Relaxed structures from a DFT study of P on Al's site in AlSb (F-43m)

They can include metastable forms and reference structures, such as a clean host or a free molecule. Learned potentials proposed many of the starting structures, and made any amorphous part.

A periodic cell (Al63PSb64, charge +2), relaxed in r2SCAN+rVV10:
128
Lattice="-12.3163 0 12.3163 0 12.3163 12.3163 -12.3163 12.3163 0" pbc="T T T"
Al -6.161 6.158 0.009
Al -3.089 3.091 0.051
Al -9.227 9.228 0.066
Al -3.084 0.058 3.084
Al -6.167 3.082 3.086
Al -0.057 3.092 3.092
Al -9.223 6.138 3.093
Al -3.094 6.161 3.089
Al -12.249 9.228 3.091
Al -6.147 9.217 3.095
Al -9.221 12.255 3.098
Sb -4.621 4.609 4.618
Sb -7.694 7.686 4.624
Sb -13.854 13.856 4.644
Sb -10.769 10.773 4.652
Al -9.226 3.082 6.146
Al -3.096 9.218 6.142
Al -6.159 0.004 6.158
Al -3.092 3.083 6.17
Al -6.159 6.143 6.159
Al -12.304 6.159 6.157
Al -0.013 6.158 6.159
Al -15.389 9.247 6.162
Al -9.221 9.217 6.174
Al -12.313 12.318 6.183
Al -6.161 12.301 6.159
Al -9.242 15.397 6.171
Sb -7.699 4.61 7.698
Sb -10.78 7.699 7.706
Sb -4.624 7.687 7.692
Sb -13.856 10.779 7.706
Sb -7.703 10.779 7.704
Sb -16.937 13.85 7.702
Sb -10.774 13.861 7.708
Sb -13.854 16.928 7.699
Al -9.232 0.058 9.233
Al -12.26 3.092 9.224
Al -6.15 3.085 9.231
Al -3.095 6.14 9.223
Al -15.394 6.173 9.238
Al -9.226 6.162 9.227
Al -18.472 9.247 9.244
Al -12.313 9.242 9.242
Al -6.171 9.218 9.223
Al -0.065 9.228 9.227
Al -15.393 12.32 9.243
Al -9.243 12.312 9.242
Al -3.096 12.253 9.218
Al -12.323 15.39 9.244
Al -6.17 15.396 9.239
Al -9.246 18.47 9.243
Sb -10.778 4.643 10.779
Sb -13.859 7.709 10.776
Sb -7.704 7.699 10.78
Sb -16.928 10.778 10.779
Sb -10.782 10.782 10.78
Sb -4.647 10.774 10.771
Sb -19.993 13.856 10.784
Sb -13.858 13.855 10.783
Sb -7.707 13.86 10.772
Sb -16.936 16.931 10.784
Sb -10.777 16.927 10.776
Sb -13.86 19.983 10.772
P -12.317 0.012 12.316
Al -9.228 3.092 12.265
Al -12.317 6.184 12.317
Al -6.159 6.161 12.309
Al -15.394 9.241 12.321
Al -9.243 9.242 12.311
Al -3.087 9.228 12.252
Al -18.451 12.318 12.322
Al -12.321 12.316 12.317
Al -6.182 12.316 12.311
Al -15.393 15.393 12.316
Al -9.243 15.389 12.319
Al -12.316 18.452 12.317
Sb -23.108 13.835 13.846
Sb -4.64 13.855 13.849
Sb -13.827 23.112 13.831
Sb -13.856 4.642 13.854
Sb -16.933 7.698 13.852
Sb -10.776 7.709 13.858
Sb -19.985 10.774 13.864
Sb -13.86 10.782 13.855
Sb -7.706 10.777 13.853
Sb -16.928 13.862 13.862
Sb -10.782 13.853 13.852
Sb -20.025 16.929 13.869
Sb -13.857 16.928 13.858
Sb -7.699 16.927 13.851
Sb -16.918 20.032 13.862
Sb -10.772 19.984 13.861
Al -9.239 6.173 15.395
Al -12.324 9.242 15.39
Al -6.162 9.247 15.389
Al -15.395 12.314 15.393
Al -9.244 12.317 15.389
Al -18.465 15.397 15.395
Al -12.314 15.389 15.39
Al -15.389 18.471 15.389
Sb -13.856 7.696 16.927
Sb -16.935 10.78 16.931
Sb -10.78 10.776 16.926
Sb -7.7 13.848 16.929
Sb -20.025 13.872 16.928
Sb -13.861 13.86 16.926
Sb -23.082 16.928 16.925
Sb -16.936 16.948 16.937
Sb -10.781 16.927 16.933
Sb -20.01 20.025 16.939
Sb -13.861 20.031 16.919
Sb -16.919 23.092 16.919
Al -12.32 12.316 18.45
Al -9.245 9.245 18.47
Al -15.393 15.396 18.463
Al -18.474 18.485 18.475
Sb -13.862 10.773 19.982
Sb -16.927 13.87 20.022
Sb -10.779 13.856 19.989
Sb -20.013 16.948 20.013
Sb -13.868 16.929 20.023
Sb -23.089 20.03 20.03
Sb -16.938 20.027 20.012
Sb -20.031 23.091 20.029
Sb -13.843 13.835 23.102
Sb -16.926 16.928 23.08
Sb -20.032 20.031 23.086
Sb -23.119 23.113 23.12

A periodic cell (Al63PSb64), relaxed in r2SCAN+rVV10:
128
Lattice="-12.3163 0 12.3163 0 12.3163 12.3163 -12.3163 12.3163 0" pbc="T T T"
Al -3.084 3.074 0.016
Al -9.23 9.231 0
Al -3.093 0.005 3.091
Al -6.161 3.093 3.083
Al -0.017 3.072 3.08
Al -9.238 6.168 3.078
Al -12.315 9.23 3.085
Al -9.246 12.302 3.069
Sb -4.621 4.635 4.62
Sb -7.699 7.711 4.614
Sb -10.785 10.777 4.619
Sb -13.866 13.855 4.628
Al -9.234 3.093 6.156
Al -3.084 3.092 6.16
Al -6.158 6.177 6.158
Al -9.244 9.241 6.157
Al -12.325 12.313 6.163
Al -6.158 12.303 6.159
Al -9.239 15.374 6.155
Al -12.312 18.463 6.157
Sb -7.695 4.634 7.695
Sb -10.783 7.695 7.69
Sb -4.614 7.709 7.702
Sb -13.864 10.764 7.695
Sb -7.703 10.769 7.703
Sb -10.781 13.845 7.703
Sb -16.94 13.862 7.691
Sb -13.856 16.938 7.704
Al -9.225 0.005 9.226
Al -12.301 3.073 9.233
Al -6.156 3.09 9.232
Al -9.237 6.168 9.234
Al -3.077 6.166 9.239
Al -12.323 9.228 9.236
Al -6.161 9.237 9.246
Al -0.002 9.231 9.232
Al -15.402 12.315 9.226
Al -9.243 12.307 9.243
Al -3.074 12.301 9.244
Al -12.32 15.39 9.24
Al -6.157 15.377 9.239
Al -9.236 18.46 9.235
Sb -10.773 4.621 10.769
Sb -13.859 7.682 10.772
Sb -7.694 7.691 10.785
Sb -16.934 10.769 10.766
Sb -10.78 10.76 10.778
Sb -4.623 10.778 10.787
Sb -13.858 13.841 10.772
Sb -20.004 13.855 10.768
Sb -7.707 13.85 10.781
Sb -16.926 16.934 10.775
Sb -10.785 16.933 10.779
Sb -13.855 20.021 10.779
Al -9.236 3.073 12.299
Al -12.319 6.149 12.314
Al -15.395 9.23 12.307
Al -9.239 9.227 12.323
Al -3.088 9.231 12.316
Al -18.468 12.313 12.308
Al -12.319 12.303 12.313
Al -6.168 12.315 12.324
P -0.011 12.304 12.309
Al -15.39 15.388 12.311
Al -9.245 15.395 12.319
Al -18.474 18.461 12.32
Al -12.317 18.481 12.316
Al -6.157 18.464 12.31
Sb -16.938 7.695 13.846
Sb -20.01 10.775 13.848
Sb -13.853 16.932 13.847
Sb -13.863 4.62 13.86
Sb -10.776 7.681 13.857
Sb -13.854 10.761 13.853
Sb -7.702 10.768 13.862
Sb -16.928 13.846 13.85
Sb -10.781 13.844 13.851
Sb -23.083 13.872 13.866
Sb -4.63 13.856 13.864
Sb -20.014 16.917 13.854
Sb -7.705 16.939 13.855
Sb -16.937 20.001 13.86
Sb -10.777 20.02 13.853
Sb -13.891 23.061 13.893
Al -15.397 6.17 15.396
Al -18.47 9.24 15.388
Al -12.307 9.23 15.394
Al -15.388 12.308 15.39
Al -9.235 12.319 15.398
Al -18.476 15.376 15.392
Al -12.314 15.394 15.388
Al -21.554 18.455 15.395
Al -15.398 18.459 15.396
Al -18.478 21.541 15.398
Sb -13.845 7.695 16.937
Sb -16.927 10.771 16.931
Sb -10.768 10.77 16.934
Sb -20.016 13.835 16.93
Sb -13.851 13.849 16.928
Sb -7.698 13.866 16.935
Sb -23.095 16.916 16.935
Sb -16.935 16.913 16.934
Sb -10.777 16.938 16.927
Sb -20.014 19.995 16.935
Sb -13.859 20 16.933
Sb -16.942 23.082 16.941
Al -15.386 9.237 18.473
Al -12.309 12.315 18.468
Al -6.162 12.318 18.472
Al -15.394 15.377 18.477
Al -18.475 18.454 18.474
Al -12.322 18.463 18.475
Al -21.551 21.54 18.473
Al -15.4 21.538 18.474
Sb -13.847 10.778 20.012
Sb -16.932 13.836 20.018
Sb -10.767 13.856 20.004
Sb -20.015 16.913 20.013
Sb -13.854 16.917 20.014
Sb -23.091 20.002 20.015
Sb -16.936 19.993 20.014
Sb -20.01 23.082 20.009
Al -18.473 21.54 21.549
Al -15.396 18.454 21.553
Sb -13.878 13.883 23.072
Sb -16.936 16.917 23.095
Sb -20.014 20.002 23.088
Sb -23.057 23.062 23.059

A periodic cell (Al63PSb64, charge -2), relaxed in r2SCAN+rVV10:
128
Lattice="-12.3163 0 12.3163 0 12.3163 12.3163 -12.3163 12.3163 0" pbc="T T T"
P -11.555 11.548 0.324
Al -9.753 9.766 0.358
Al -0.014 2.984 2.987
Sb -4.62 4.612 4.603
Sb -7.701 7.705 4.613
Sb -10.777 10.756 4.614
Sb -13.864 13.832 4.606
Al -3.074 3.074 6.143
Al -6.153 6.162 6.144
Al -12.316 12.299 6.15
Al -9.245 9.235 6.167
Al -6.115 12.299 6.202
Al -9.25 15.423 6.192
Sb -7.696 4.617 7.676
Sb -10.775 7.677 7.706
Sb -4.612 7.704 7.684
Sb -13.87 10.768 7.698
Sb -7.692 10.761 7.713
Sb -16.932 13.844 7.673
Sb -10.792 13.85 7.705
Sb -13.854 16.933 7.684
Al -6.143 3.083 9.214
Al -9.243 6.129 9.247
Al -3.06 6.178 9.23
Al -12.332 9.217 9.236
Al -15.412 12.305 9.239
Al -9.238 12.315 9.24
Al -12.32 15.404 9.246
Al -6.136 9.237 9.256
Sb -10.805 4.572 10.748
Sb -20.005 13.857 10.736
Sb -13.871 7.672 10.772
Sb -7.692 7.679 10.775
Sb -16.961 10.753 10.76
Sb -10.785 10.763 10.77
Sb -4.59 10.794 10.771
Sb -13.869 13.854 10.778
Sb -7.705 13.858 10.781
Sb -16.922 16.941 10.756
Sb -10.773 16.958 10.768
Sb -13.85 20.048 10.767
Al -9.27 3.028 12.289
Al -12.323 6.118 12.307
Al -15.417 9.219 12.309
Al -9.241 9.22 12.312
Al -18.485 12.31 12.297
Al -12.326 12.307 12.313
Al -6.148 12.312 12.314
Al -15.403 15.402 12.321
Al -9.247 15.409 12.317
Al -18.473 18.45 12.323
Al -12.319 18.494 12.305
Al -15.373 21.588 12.339
Sb -13.881 4.561 13.81
Sb -16.941 7.648 13.831
Sb -10.787 7.676 13.844
Sb -13.869 10.761 13.847
Sb -7.701 10.767 13.846
Sb -16.952 13.855 13.846
Sb -10.786 13.853 13.849
Sb -4.599 13.87 13.823
Sb -20.033 16.89 13.832
Sb -7.683 16.945 13.835
Sb -13.863 16.953 13.849
Sb -16.925 20.006 13.841
Sb -19.986 10.826 13.917
Sb -23.014 13.75 13.867
Sb -10.848 20.012 13.917
Sb -13.837 23.042 13.926
Al -15.38 6.128 15.365
Al -18.463 9.206 15.366
Al -12.323 9.222 15.387
Al -15.405 12.315 15.383
Al -9.242 12.309 15.388
Al -3.077 12.302 15.357
Al -18.492 15.381 15.409
Al -12.327 15.402 15.386
Al -6.156 15.388 15.365
Al -21.56 18.441 15.379
Al -15.405 18.475 15.414
Al -9.226 18.488 15.364
Al -18.479 21.531 15.385
Al -21.481 12.352 15.495
Al -12.404 21.49 15.491
Sb -13.857 7.673 16.924
Sb -16.948 10.763 16.91
Sb -10.785 10.769 16.924
Sb -13.868 13.858 16.923
Sb -7.695 13.855 16.918
Sb -23.111 16.856 16.865
Sb -16.954 16.931 16.938
Sb -10.778 16.96 16.901
Sb -20.03 19.994 16.925
Sb -16.922 23.078 16.901
Sb -19.972 13.879 17.04
Sb -13.905 19.96 17.042
Al -15.396 9.245 18.448
Al -6.135 12.294 18.427
Al -9.25 15.415 18.433
Al -24.61 18.421 18.421
Al -9.248 9.229 18.474
Al -12.319 12.317 18.467
Al -15.412 15.389 18.482
Al -12.324 18.422 18.517
Al -18.495 18.467 18.491
Al -15.457 21.539 18.518
Sb -13.915 10.817 19.988
Sb -10.818 13.929 19.972
Sb -13.863 16.891 20.046
Sb -23.097 19.956 19.974
Sb -19.968 23.083 19.963
Sb -16.908 13.84 20.053
Sb -20.053 16.975 20.059
Sb -17.008 20.024 20.068
Al -12.373 9.211 21.423
Al -9.178 12.407 21.385
Al -18.482 15.402 21.541
Al -15.43 18.451 21.542
Al -12.438 15.287 21.645
Al -21.504 18.582 21.647
Al -18.604 21.493 21.65
Al -15.304 12.413 21.654
Sb -22.837 22.895 22.63
Sb -16.944 16.913 23.1
Sb -13.656 13.639 23.309
Sb -20.196 20.178 23.329
Al -15.331 15.3 24.495
Al -18.525 18.507 24.539

A periodic cell (Al63PSb64, charge -3, atomic moments summing to 0.4 μB), relaxed in r2SCAN+rVV10:
128
Lattice="-12.3163 0 12.3163 0 12.3163 12.3163 -12.3163 12.3163 0" pbc="T T T"
Al -6.093 3.079 3.023
Sb -13.794 13.882 4.531
Sb -4.594 4.641 4.592
Sb -7.695 7.72 4.593
Sb -10.777 10.788 4.551
Al -6.003 0.028 5.998
Al -9.211 3.145 6.097
Al -3.026 3.077 6.089
Al -6.129 6.203 6.125
Al -9.249 9.272 6.119
Al -12.309 12.319 6.102
Sb -7.671 4.665 7.668
Sb -10.769 7.718 7.678
Sb -4.596 7.719 7.691
Sb -13.852 10.794 7.676
Sb -7.692 10.782 7.687
Sb -16.899 13.889 7.65
Sb -10.779 13.861 7.672
Sb -13.837 16.929 7.655
Al -8.897 0.43 8.892
Al -6.1 3.145 9.206
Al -3.067 6.137 9.204
Al -9.238 6.172 9.232
Al -12.319 9.25 9.225
Al -6.125 9.271 9.243
Al -15.408 12.321 9.217
Al -9.226 12.339 9.223
Al -12.313 15.399 9.225
Al -12.28 21.712 9.603
Sb -10.773 4.631 10.767
Sb -13.863 7.718 10.77
Sb -7.684 7.717 10.763
Sb -16.965 10.793 10.761
Sb -10.771 10.795 10.767
Sb -4.558 10.788 10.771
Sb -13.867 13.859 10.767
Sb -7.675 13.862 10.776
Sb -19.948 14.027 10.802
Sb -10.786 16.937 10.776
Sb -16.906 16.959 10.77
Sb -13.901 19.939 10.778
P -11.737 22.738 11.735
Al -12.314 6.167 12.309
Al -6.167 6.153 12.314
Al -9.229 9.25 12.315
Al -15.417 9.256 12.307
Al -18.545 12.308 12.292
Al -12.32 12.327 12.318
Al -6.106 12.319 12.306
Al -15.419 15.379 12.325
Al -9.233 15.402 12.307
Al -12.34 18.453 12.338
Al -9.604 21.713 12.278
Al -21.66 15.364 12.402
Al -15.366 21.532 12.35
Sb -23.271 13.662 13.628
Sb -13.7 23.105 13.693
Sb -13.844 4.616 13.84
Sb -16.957 7.712 13.843
Sb -20.152 10.799 13.797
Sb -7.679 10.793 13.849
Sb -4.536 13.883 13.791
Sb -20.036 16.939 13.844
Sb -7.66 16.927 13.834
Sb -10.774 7.717 13.857
Sb -13.867 10.79 13.861
Sb -16.979 13.838 13.851
Sb -10.771 13.86 13.866
Sb -13.878 16.905 13.875
Sb -10.78 19.94 13.898
Sb -16.954 20.005 13.859
Al -15.248 24.625 15.244
Al -18.534 9.291 15.328
Al -21.635 12.444 15.308
Al -24.499 15.348 15.258
Al -15.369 6.188 15.366
Al -12.313 9.255 15.411
Al -15.413 12.331 15.409
Al -9.221 12.32 15.405
Al -18.5 15.406 15.398
Al -12.329 15.38 15.417
Al -21.536 18.497 15.406
Al -15.41 18.472 15.405
Al -9.207 18.454 15.38
Al -12.356 21.532 15.36
Al -18.472 21.557 15.404
Sb -16.805 23.105 16.804
Sb -16.942 10.763 16.937
Sb -20.031 13.857 16.931
Sb -7.656 13.89 16.895
Sb -23.094 16.937 16.901
Sb -16.951 16.935 16.944
Sb -10.773 16.96 16.902
Sb -13.864 20.003 16.95
Sb -13.847 7.713 16.955
Sb -10.767 10.791 16.958
Sb -13.856 13.838 16.975
Sb -20.035 20.057 16.972
Al -15.332 9.292 18.531
Al -18.469 12.338 18.467
Al -12.297 12.307 18.54
Al -21.547 15.426 18.462
Al -15.405 15.406 18.495
Al -24.577 18.491 18.478
Al -18.489 18.489 18.482
Al -12.319 18.467 18.48
Al -15.406 21.555 18.469
Al -21.59 21.568 18.561
Sb -10.807 14.027 19.942
Sb -19.853 23.171 19.851
Sb -16.934 13.856 20.029
Sb -13.851 16.938 20.032
Sb -20.036 16.965 20.032
Sb -16.977 20.054 20.029
Sb -13.799 10.798 20.149
Sb -23.193 20.072 20.111
Al -18.465 15.426 21.543
Al -15.412 18.497 21.532
Al -15.311 12.443 21.632
Al -21.568 18.531 21.565
Al -18.565 21.566 21.585
Al -12.408 15.363 21.654
Sb -22.243 22.983 22.239
Sb -16.904 16.936 23.091
Sb -20.114 20.071 23.191
Sb -13.631 13.661 23.267
Al -15.261 15.347 24.496
Al -18.482 18.489 24.575

A periodic cell (Al63PSb64, charge -1, atomic moments summing to 0.4 μB), relaxed in r2SCAN+rVV10:
128
Lattice="-12.3163 0 12.3163 0 12.3163 12.3163 -12.3163 12.3163 0" pbc="T T T"
Al -3.051 3.061 0.055
Al -3.079 0.042 3.109
Al -6.162 3.093 3.086
Al -9.242 6.181 3.074
Al -12.297 9.256 3.083
Sb -4.617 4.633 4.622
Sb -7.7 7.715 4.614
Sb -10.758 10.814 4.592
Sb -13.825 13.897 4.606
Al -9.26 9.25 6.142
Al -12.323 12.317 6.14
Al -6.199 12.312 6.117
Al -9.232 3.09 6.155
Al -3.07 3.086 6.153
Al -6.16 6.175 6.157
Al -15.386 9.227 6.164
Al -18.466 12.303 6.163
Sb -7.695 4.631 7.698
Sb -10.788 7.691 7.685
Sb -4.62 7.715 7.697
Sb -13.85 10.78 7.7
Sb -7.715 10.776 7.687
Sb -16.937 13.867 7.694
Sb -10.784 13.86 7.687
Sb -13.861 16.948 7.698
Al -9.202 0.038 9.238
Al -6.163 3.085 9.246
Al -9.255 6.151 9.24
Al -3.076 6.176 9.24
Al -18.462 9.228 9.245
Al -12.32 9.228 9.236
Al -6.178 9.243 9.236
Al -15.394 12.324 9.234
Al -9.248 12.321 9.23
Al -3.113 12.318 9.21
Al -12.314 15.406 9.231
Al -6.152 15.38 9.236
Al -12.267 3.054 9.269
Sb -10.741 4.593 10.811
Sb -13.85 7.683 10.78
Sb -7.713 7.693 10.771
Sb -16.925 10.779 10.779
Sb -10.781 10.773 10.774
Sb -4.633 10.774 10.768
Sb -20.024 13.894 10.808
Sb -13.855 13.869 10.776
Sb -7.707 13.855 10.779
Sb -16.935 16.948 10.771
Sb -10.777 16.949 10.773
Sb -13.86 20.033 10.776
P -0.774 11.518 11.544
Al -12.318 6.129 12.316
Al -6.196 6.131 12.317
Al -15.384 9.235 12.314
Al -9.246 9.23 12.321
Al -3.104 9.234 12.323
Al -21.537 9.253 12.335
Al -18.486 12.315 12.308
Al -12.314 12.323 12.313
Al -6.168 12.306 12.313
Al -15.401 15.405 12.316
Al -9.238 15.409 12.314
Al -12.327 18.486 12.305
Al -21.638 15.305 12.437
Sb -23.305 13.654 13.647
Sb -16.932 7.695 13.844
Sb -16.941 13.859 13.847
Sb -16.968 19.985 13.838
Sb -10.785 20.026 13.844
Sb -13.823 4.597 13.896
Sb -10.777 7.678 13.856
Sb -20.033 10.813 13.875
Sb -13.847 10.779 13.857
Sb -7.702 10.77 13.864
Sb -10.774 13.865 13.854
Sb -4.639 13.852 13.867
Sb -20.035 16.909 13.855
Sb -13.858 16.948 13.853
Sb -7.701 16.948 13.858
Sb -13.929 23.057 13.909
Al -21.65 12.429 15.295
Al -24.51 15.31 15.314
Al -15.386 6.157 15.387
Al -18.483 9.248 15.372
Al -12.306 9.232 15.392
Al -15.398 12.322 15.387
Al -9.234 12.323 15.398
Al -18.482 15.395 15.401
Al -12.317 15.408 15.392
Al -21.544 18.463 15.405
Al -15.412 18.479 15.39
Al -18.469 21.542 15.394
Sb -13.854 7.701 16.929
Sb -16.942 10.776 16.918
Sb -10.765 10.773 16.935
Sb -20.047 13.849 16.901
Sb -13.85 13.858 16.927
Sb -7.689 13.857 16.943
Sb -23.093 16.914 16.919
Sb -16.925 16.924 16.939
Sb -10.772 16.945 16.929
Sb -20.006 20.012 16.946
Sb -13.853 20.012 16.921
Sb -16.922 23.085 16.934
Al -12.312 6.137 18.446
Al -15.395 9.248 18.462
Al -12.319 12.308 18.467
Al -21.545 15.398 18.467
Al -15.398 15.379 18.482
Al -18.469 18.461 18.48
Al -12.334 18.457 18.478
Al -21.554 21.542 18.486
Sb -13.863 10.78 20.007
Sb -16.977 13.837 19.975
Sb -10.765 13.85 19.999
Sb -20.01 16.927 20.027
Sb -13.842 16.892 20.039
Sb -23.111 19.993 19.992
Sb -16.923 19.995 20.022
Sb -20.007 23.085 20.025
Al -12.311 9.244 21.543
Al -21.555 18.485 21.542
Al -15.385 18.447 21.563
Sb -23.028 23.059 23.029
Sb -13.901 13.85 23.057
Sb -16.909 16.894 23.106
Sb -20.012 20.01 23.099
Al -18.46 18.459 24.621

A periodic cell (Al63PSb64, charge +1, atomic moments summing to 0.4 μB), relaxed in r2SCAN+rVV10:
128
Lattice="-12.3163 0 12.3163 0 12.3163 12.3163 -12.3163 12.3163 0" pbc="T T T"
Al -3.084 3.081 0.038
Al -6.157 6.16 0.001
Al -9.226 9.229 0.024
Al -3.098 0.034 3.097
Al -6.165 3.095 3.086
Al -0.04 3.08 3.082
Al -9.236 6.164 3.08
Al -3.084 6.169 3.082
Al -12.291 9.229 3.09
Al -6.156 9.235 3.082
Al -9.24 12.28 3.077
Sb -4.621 4.631 4.621
Sb -7.702 7.705 4.619
Sb -10.782 10.778 4.63
Sb -13.861 13.858 4.636
Al -9.229 3.093 6.149
Al -6.157 0.006 6.158
Al -3.087 3.094 6.165
Al -12.316 6.16 6.159
Al -6.157 6.171 6.159
Al -0.001 6.162 6.16
Al -15.397 9.232 6.167
Al -9.237 9.236 6.164
Al -12.322 12.314 6.171
Al -6.158 12.309 6.16
Al -9.242 15.386 6.155
Sb -7.695 4.63 7.694
Sb -10.781 7.701 7.699
Sb -4.614 7.706 7.701
Sb -13.864 10.776 7.704
Sb -7.701 10.777 7.702
Sb -16.934 13.861 7.699
Sb -10.78 13.855 7.701
Sb -13.855 16.941 7.701
Al -9.219 0.034 9.218
Al -12.277 3.081 9.232
Al -6.152 3.093 9.23
Al -15.389 6.151 9.243
Al -9.234 6.168 9.232
Al -3.079 6.164 9.237
Al -18.467 9.232 9.235
Al -12.317 9.241 9.239
Al -6.162 9.235 9.237
Al -0.022 9.232 9.229
Al -15.395 12.325 9.239
Al -9.241 12.316 9.241
Al -3.075 12.281 9.241
Al -12.319 15.396 9.238
Al -6.156 15.387 9.24
Al -9.235 18.462 9.235
Sb -10.776 4.633 10.776
Sb -13.858 7.703 10.775
Sb -7.7 7.7 10.779
Sb -16.929 10.774 10.769
Sb -10.78 10.78 10.778
Sb -4.628 10.776 10.781
Sb -19.996 13.857 10.773
Sb -13.855 13.861 10.78
Sb -7.702 13.856 10.779
Sb -16.932 16.941 10.778
Sb -10.776 16.931 10.775
Sb -13.852 20.013 10.781
Al -9.234 3.08 12.278
Al -12.318 6.17 12.315
Al -6.158 6.16 12.315
Al -15.394 9.241 12.317
Al -9.24 9.241 12.315
Al -3.088 9.231 12.295
Al -18.462 12.313 12.312
Al -12.317 12.322 12.316
Al -6.171 12.315 12.32
Al -15.395 15.397 12.316
Al -9.237 15.398 12.317
Al -12.316 18.465 12.316
P -12.317 24.623 12.316
Sb -23.104 13.854 13.846
Sb -13.857 4.633 13.855
Sb -16.935 7.702 13.853
Sb -10.776 7.701 13.856
Sb -20.004 10.778 13.851
Sb -13.854 10.781 13.853
Sb -7.704 10.775 13.861
Sb -16.932 13.855 13.853
Sb -10.779 13.862 13.853
Sb -4.637 13.858 13.861
Sb -20.02 16.923 13.851
Sb -13.857 16.932 13.858
Sb -7.701 16.942 13.854
Sb -16.928 20.014 13.869
Sb -10.781 20.01 13.851
Sb -13.875 23.088 13.88
Al -9.245 6.15 15.389
Al -12.317 9.241 15.392
Al -6.166 9.233 15.397
Al -15.393 12.316 15.393
Al -9.239 12.324 15.392
Al -18.478 15.385 15.392
Al -12.314 15.398 15.395
Al -15.397 18.463 15.399
Sb -13.853 7.7 16.932
Sb -16.933 10.779 16.932
Sb -10.771 10.776 16.928
Sb -20.025 13.847 16.925
Sb -13.853 13.856 16.931
Sb -7.697 13.859 16.932
Sb -23.099 16.923 16.929
Sb -16.938 16.92 16.936
Sb -10.778 16.942 16.932
Sb -20.017 19.997 16.932
Sb -13.868 20.016 16.929
Sb -16.933 23.082 16.934
Al -15.396 9.236 18.469
Al -9.235 9.234 18.465
Al -12.312 12.315 18.462
Al -15.392 15.386 18.476
Al -18.475 18.462 18.473
Sb -13.852 10.777 20.004
Sb -16.923 13.849 20.026
Sb -10.771 13.859 19.994
Sb -20.013 16.921 20.011
Sb -13.853 16.922 20.02
Sb -23.079 20.018 20.022
Sb -16.934 19.997 20.015
Sb -20.014 23.083 20.014
Sb -13.844 13.858 23.104
Sb -16.928 16.923 23.095
Sb -20.02 20.014 23.081
Sb -23.068 23.088 23.073

A periodic cell (Al26PSb27), relaxed in r2SCAN+rVV10:
54
Lattice="9.2372 0 -9.2372 0 9.2372 -9.2372 9.2372 9.2372 0" pbc="T T T"
Sb 10.7 10.763 -16.995
Sb 13.796 13.873 -16.963
Sb 16.913 16.921 -16.897
Al 9.226 6.156 -15.351
Al 12.311 9.309 -15.38
Al 15.355 12.364 -15.402
Sb 10.757 7.753 -13.858
Sb 10.725 13.867 -13.898
Sb 13.795 16.975 -13.899
Sb 7.653 10.8 -13.842
Sb 13.855 10.828 -13.837
Sb 16.891 13.873 -13.837
Al 12.298 6.215 -12.319
Al 9.211 9.262 -12.31
Al 18.347 12.287 -12.259
Al 12.288 12.361 -12.336
Al 15.344 15.436 -12.344
Al 15.458 9.391 -12.234
Sb 10.72 4.659 -10.834
Sb 7.659 7.723 -10.795
Sb 13.841 7.778 -10.806
Sb 4.611 10.802 -10.801
Sb 10.749 10.819 -10.793
Sb 7.666 13.872 -10.79
Sb 13.851 13.872 -10.799
Sb 10.794 16.923 -10.795
Sb 17.113 10.659 -10.582
Al 15.434 12.284 -9.35
Al 9.202 6.176 -9.256
Al 15.346 6.187 -9.3
Al 3.095 6.164 -9.232
Al 6.144 9.264 -9.245
Al 12.283 9.27 -9.248
Al 9.213 12.341 -9.243
P 0.847 8.322 -8.383
Sb 13.819 10.85 -7.751
Sb 7.623 4.657 -7.74
Sb 10.726 7.736 -7.728
Sb 4.593 7.755 -7.702
Sb 7.66 10.823 -7.706
Sb 10.743 13.894 -7.713
Al 6.098 0.099 -6.185
Al 9.117 3.094 -6.198
Al 6.135 6.213 -6.168
Al 12.254 6.187 -6.197
Al 9.205 9.272 -6.172
Al 12.286 12.36 -6.177
Sb 4.58 4.676 -4.642
Sb 7.642 7.778 -4.62
Sb 10.706 10.857 -4.643
Al 3.035 0.105 -3.127
Al 6.11 3.133 -3.107
Al 9.149 6.186 -3.117
Al 3.024 3.1 -0.098

A periodic cell (Al26PSb27, charge -2), relaxed in r2SCAN+rVV10:
54
Lattice="9.2372 0 -9.2372 0 9.2372 -9.2372 9.2372 9.2372 0" pbc="T T T"
Al 12.212 12.214 -18.361
Sb 10.495 10.551 -17.222
Sb 13.813 13.825 -16.965
Sb 16.776 16.909 -16.783
Al 12.185 9.344 -15.53
Al 9.356 12.22 -15.5
Al 9.198 6.184 -15.356
Al 15.361 12.336 -15.381
Al 12.339 15.368 -15.374
Al 6.134 9.283 -15.311
Sb 10.78 7.734 -13.867
Sb 13.805 10.75 -13.905
Sb 10.751 13.832 -13.891
Sb 7.723 10.843 -13.846
Sb 16.96 13.805 -13.805
Sb 13.897 16.911 -13.828
Al 6.196 6.138 -12.284
Al 12.3 6.19 -12.302
Al 3.174 9.271 -12.341
Al 9.237 9.262 -12.316
Al 15.383 9.256 -12.322
Al 12.332 12.336 -12.348
Al 6.202 12.369 -12.273
Sb 10.933 16.925 -10.919
Sb 7.716 7.716 -10.758
Sb 13.847 7.719 -10.767
Sb 16.942 10.707 -10.755
Sb 4.634 10.838 -10.753
Sb 10.787 10.809 -10.768
Sb 13.908 13.811 -10.756
Sb 10.806 4.616 -10.749
Sb 7.729 13.924 -10.745
Al 3.123 6.187 -9.279
Al 6.217 3.036 -9.196
Al 9.249 6.154 -9.223
Al 15.392 6.199 -9.212
Al 6.16 9.261 -9.234
Al 12.319 9.257 -9.224
Al 9.248 12.351 -9.225
Sb 7.723 4.618 -7.663
Sb 4.614 7.731 -7.69
Sb 10.796 7.704 -7.677
Sb 7.707 10.808 -7.683
Sb 13.845 10.805 -7.658
Sb 10.776 13.937 -7.702
Al 3.077 3.152 -6.152
Al 6.178 6.194 -6.163
Al 9.252 9.257 -6.15
Sb 4.641 4.664 -4.595
Sb 7.711 7.725 -4.615
Sb 10.818 10.797 -4.618
Al 9.271 6.207 -3.069
Al 0.038 3.026 -3.01
P 8.581 8.421 -0.636
